Relaxed structures: LaAlO3

One point defect at a time was put into LaAlO3: Al vacancy (site 1 of 2); Al vacancy (site 2 of 2). The perfect cell has 30 atoms. Its lattice was held, and the atoms relaxed.

LaAlO3 (Cmcm), relaxed in PBEsol (VASP):
{"group": "Cmcm", "cell": {"a": 12.186, "b": 7.029, "c": 10.17}, "sites": [["Al", "4c", 0, 0.0957, 0.75], ["Al", "8g", 0.1299, 0.2955, 0.25], ["La", "4b", 0, 0.5, 0], ["La", "8e", 0.1701, 0, 0], ["O", "4c", 0, 0.4099, 0.25], ["O", "8f", 0, 0.1873, 0.5891], ["O", "8g", 0.1218, 0.0433, 0.25], ["O", "16h", 0.177, 0.3432, 0.0915]]}

A neutral Al vacancy (site 1 of 2) in LaAlO3 (Cmcm), 30-atom cell, spin-polarized, relaxed in PBEsol (VASP):
29
Lattice="0 -7.0286 0 -6.0931 3.5143 0 0 0 -10.1701" pbc="T T T"
O -0.035 -5.735 -9.264
O -2.186 -2.365 -9.257
O -3.935 1.047 -9.242
Al -0.003 -6.38 -7.628
O -4.613 -3.845 -7.628
O -0.028 -2.884 -7.628
Al -1.605 -2.073 -7.628
O -1.501 -0.303 -7.628
Al -4.525 1.411 -7.628
O -0.035 -5.735 -5.991
O -2.186 -2.365 -5.998
O -3.935 1.047 -6.013
La -2.048 0.012 -5.072
La -4.033 -3.488 -5.023
La -6.076 -0.02 -5.029
O -4.062 -1.167 -4.255
O -2.116 -4.623 -4.155
O -6.074 2.239 -4.182
Al -1.523 -4.938 -2.543
O -0.001 -3.977 -2.543
O -4.465 -3.296 -2.543
O -1.438 0.328 -2.543
Al -6.052 2.881 -2.543
O -2.116 -4.623 -0.93
O -6.074 2.239 -0.904
O -4.062 -1.167 -0.83
La -4.033 -3.488 -0.062
La -6.076 -0.02 -0.056
La -2.048 0.012 -0.013

A neutral Al vacancy (site 2 of 2) in LaAlO3 (Cmcm), 30-atom cell, spin-polarized, relaxed in PBEsol (VASP):
{"group": "Amm2", "cell": {"a": 10.17, "b": 12.186, "c": 7.029}, "sites": [["Al", "2b", 0.5, 0, 0.0988], ["Al", "4d", 0, 0.1273, 0.2888], ["Al", "4e", 0.5, 0.1292, 0.7059], ["La", "4c", 0.2499, 0, 0.5], ["La", "8f", 0.2461, 0.1686, 0.9989], ["O", "2a", 0, 0, 0.4077], ["O", "2b", 0.5, 0, 0.5899], ["O", "4c", 0.1817, 0, 0.8326], ["O", "4c", 0.3408, 0, 0.1961], ["O", "4d", 0, 0.1282, 0.0325], ["O", "4e", 0.5, 0.1212, 0.9581], ["O", "8f", 0.1577, 0.1758, 0.3377], ["O", "8f", 0.3403, 0.1749, 0.6562]]}
